Relaxed structures: Sr3In4Ga2

Films of Sr3In4Ga2 with (010) faces were cut to different thicknesses. Each has the bulk's composition, and bare surfaces. Indices refer to the conventional cell of the ordered crystal (C2/m). The in-plane lattice was held at the bulk's, and all atoms relaxed.

Sr3In4Ga2 (C2/m), relaxed in PBEsol:
{"group": "C2/m", "cell": {"a": 11.555, "b": 4.857, "c": 9.307, "beta": 107.47}, "sites": [["Ga", "4i", 0.1668, 0.5, 0.329], ["In", "4i", 0.096, 0, 0.4194], ["In", "4i", 0.2204, 0.5, 0.0637], ["Sr", "2a", 0, 0, 0], ["Sr", "4i", 0.1381, 0.5, 0.6805]]}

The (010) surface of Sr3In4Ga2 (C2/m), 4.9 Å film, relaxed in r2SCAN:
18
Lattice="9.4339 0.0868 0 -3.3858 11.2168 0 0 0 15.4285" pbc="T T F"
Sr 6.091 1.442 6.309
Sr -0.043 9.862 6.309
In 4.014 4.485 6.398
In 2.035 6.819 6.398
Ga 2.806 1.959 6.493
Sr -1.693 5.608 6.458
Ga 3.242 9.344 6.493
In 0.113 2.508 6.63
In 5.935 8.795 6.63
In 7.628 3.187 8.799
In -1.58 8.117 8.799
Ga 4.935 3.736 8.935
Ga 1.113 7.568 8.935
Sr 0 0 8.97
In 3.727 1.21 9.03
In 2.321 10.093 9.03
Sr 1.65 4.253 9.12
Sr 4.398 7.05 9.12

The (010) surface of Sr3In4Ga2 (C2/m), 4.9 Å film, relaxed in PBEsol:
18
Lattice="9.3074 -0.0113 0 -3.4553 11.0268 0 0 0 15.4285" pbc="T T F"
Sr 5.98 1.398 6.252
Sr -0.128 9.618 6.252
Ga 2.748 1.874 6.459
In 3.947 4.409 6.45
In 1.905 6.607 6.45
Ga 3.104 9.142 6.459
In 0.126 2.594 6.572
Sr -1.728 5.513 6.643
In 5.726 8.421 6.572
Sr 0 0 8.785
In 7.454 2.908 8.856
In -1.602 8.108 8.856
In 3.632 1.094 8.978
Ga 4.832 3.628 8.97
Ga 1.02 7.387 8.97
In 2.22 9.922 8.978
Sr 1.599 4.104 9.176
Sr 4.253 6.911 9.176

The (010) surface of Sr3In4Ga2 (C2/m), 7.3 Å film, relaxed in r2SCAN:
27
Lattice="9.4339 0.0868 0 -3.3858 11.2168 0 0 0 17.857" pbc="T T F"
Sr 6.127 1.509 6.389
Ga 2.838 1.987 6.396
In 0.159 2.502 6.416
In 4.138 4.53 6.393
In 1.91 6.773 6.393
In 5.889 8.801 6.416
Ga 3.211 9.317 6.396
Sr -0.079 9.795 6.389
Sr -1.693 5.608 6.563
Sr 0 0 8.929
In 3.6 1.163 8.929
In 7.904 3.129 8.929
Ga 5.175 3.753 8.929
Sr 1.754 4.255 8.929
Sr 4.294 7.049 8.929
Ga 0.873 7.55 8.929
In -1.856 8.175 8.929
In 2.449 10.14 8.929
Sr -1.693 5.608 11.294
In 0.159 2.502 11.441
In 5.889 8.801 11.441
Sr 6.127 1.509 11.468
Ga 2.838 1.987 11.461
In 4.138 4.53 11.464
In 1.91 6.773 11.464
Ga 3.211 9.317 11.461
Sr -0.079 9.795 11.468

The (010) surface of Sr3In4Ga2 (C2/m), 7.3 Å film, relaxed in PBEsol:
27
Lattice="9.3074 -0.0113 0 -3.4553 11.0268 0 0 0 17.857" pbc="T T F"
Sr 6.028 1.437 6.404
Ga 2.797 1.908 6.403
In 0.13 2.475 6.415
In 4.068 4.449 6.409
In 1.784 6.566 6.409
In 5.722 8.54 6.415
Ga 3.055 9.108 6.403
Sr -0.176 9.579 6.404
Sr -1.728 5.513 6.609
Sr 0 0 8.929
In 3.529 1.06 8.929
In 7.761 2.972 8.929
Ga 5.064 3.639 8.929
Sr 1.708 4.116 8.929
Sr 4.144 6.899 8.929
Ga 0.788 7.376 8.929
In -1.909 8.043 8.929
In 2.324 9.955 8.929
Sr -1.728 5.513 11.248
In 0.13 2.475 11.442
In 4.068 4.449 11.448
In 1.784 6.566 11.448
In 5.722 8.54 11.442
Sr 6.028 1.437 11.453
Ga 2.797 1.908 11.454
Ga 3.055 9.108 11.454
Sr -0.176 9.579 11.453

The (010) surface of Sr3In4Ga2 (C2/m), 9.7 Å film, relaxed in r2SCAN:
36
Lattice="9.4339 0.0868 0 -3.3858 11.2168 0 0 0 20.2855" pbc="T T F"
In 0.084 2.538 6.327
In 5.964 8.766 6.327
Sr 6.068 1.542 6.36
Ga 2.736 1.906 6.364
In 4 4.477 6.387
Sr -1.693 5.608 6.447
In 2.048 6.827 6.387
Ga 3.312 9.398 6.364
Sr -0.019 9.761 6.36
In 7.882 3.136 8.809
In -1.834 8.168 8.809
In 3.597 1.186 8.897
Ga 5.159 3.757 8.866
Ga 0.889 7.547 8.866
In 2.452 10.118 8.897
Sr 0 0 8.968
Sr 1.683 4.212 8.979
Sr 4.365 7.091 8.979
Sr 6.058 1.483 11.306
Sr -1.693 5.608 11.318
Sr -0.01 9.821 11.306
Ga 2.582 1.939 11.419
In 4.144 4.509 11.388
In 1.904 6.794 11.388
Ga 3.467 9.365 11.419
In -0.141 2.56 11.476
In 6.189 8.744 11.476
Sr 0 0 13.838
In 3.741 1.219 13.899
Ga 5.005 3.789 13.921
Sr 1.673 4.153 13.926
Sr 4.375 7.151 13.926
Ga 1.043 7.514 13.921
In 2.307 10.085 13.899
In 7.657 3.158 13.958
In -1.609 8.146 13.958

The (010) surface of Sr3In4Ga2 (C2/m), 9.7 Å film, relaxed in PBEsol:
36
Lattice="9.3074 -0.0113 0 -3.4553 11.0268 0 0 0 20.2855" pbc="T T F"
In 0.061 2.53 6.293
In 5.791 8.485 6.293
Sr 5.972 1.487 6.38
Ga 2.697 1.829 6.379
In 3.953 4.404 6.402
In 1.899 6.611 6.402
Ga 3.156 9.187 6.379
Sr -0.12 9.528 6.38
Sr -1.728 5.513 6.492
In 7.743 3.005 8.847
In -1.891 8.01 8.847
Sr 0 0 8.901
In 3.535 1.079 8.899
Ga 5.046 3.647 8.884
Ga 0.806 7.368 8.884
In 2.318 9.937 8.899
Sr 1.645 4.077 8.97
Sr 4.207 6.938 8.97
Sr 5.935 1.425 11.315
Sr -0.083 9.59 11.315
Ga 2.534 1.855 11.402
In -0.163 2.497 11.439
In 4.045 4.423 11.386
Sr -1.728 5.513 11.385
In 1.807 6.592 11.386
In 6.015 8.519 11.439
Ga 3.318 9.161 11.402
Sr 0 0 13.793
In 3.627 1.098 13.884
Ga 4.883 3.673 13.906
Sr 1.608 4.015 13.906
Sr 4.244 7.001 13.906
Ga 0.969 7.342 13.906
In 2.226 9.918 13.884
In 7.518 2.972 13.993
In -1.666 8.044 13.993
